Relaxed structures: LiIr

In LiIr, one Ir atom in 18 was replaced by Co or Pt. All runs used one cell of 36 atoms, in which the atoms and the lattice relaxed.

Co substituting for Ir in LiIr (P-6m2), 1 in 18, spin-polarized, relaxed in PBEsol (VASP):
{"group": "P-6m2", "cell": {"a": 7.885, "c": 8.723}, "sites": [["Co", "1a", 0, 0, 0], ["Ir", "1b", 0, 0, 0.5], ["Ir", "1c", "1/3", "2/3", 0], ["Ir", "1d", "1/3", "2/3", 0.5], ["Ir", "1e", "2/3", "1/3", 0], ["Ir", "1f", "2/3", "1/3", 0.5], ["Ir", "6l", 0, 0.3305, 0], ["Ir", "6m", 0.0001, 0.3334, 0.5], ["Li", "6n", 0.1105, 0.5552, 0.2496], ["Li", "6n", 0.1116, 0.2232, 0.2494], ["Li", "6n", 0.4441, 0.2221, 0.2503]]}

Pt substituting for Ir in LiIr (P-6m2), 1 in 18, relaxed in PBEsol (VASP):
{"group": "P-6m2", "cell": {"a": 7.924, "c": 8.71}, "sites": [["Ir", "1b", 0, 0, 0.5], ["Ir", "1c", "1/3", "2/3", 0], ["Ir", "1d", "1/3", "2/3", 0.5], ["Ir", "1e", "2/3", "1/3", 0], ["Ir", "1f", "2/3", "1/3", 0.5], ["Ir", "6l", 0, 0.3351, 0], ["Ir", "6m", 0, 0.3333, 0.5], ["Li", "6n", 0.111, 0.5555, 0.2502], ["Li", "6n", 0.1118, 0.2235, 0.2493], ["Li", "6n", 0.4447, 0.2223, 0.2502], ["Pt", "1a", 0, 0, 0]]}
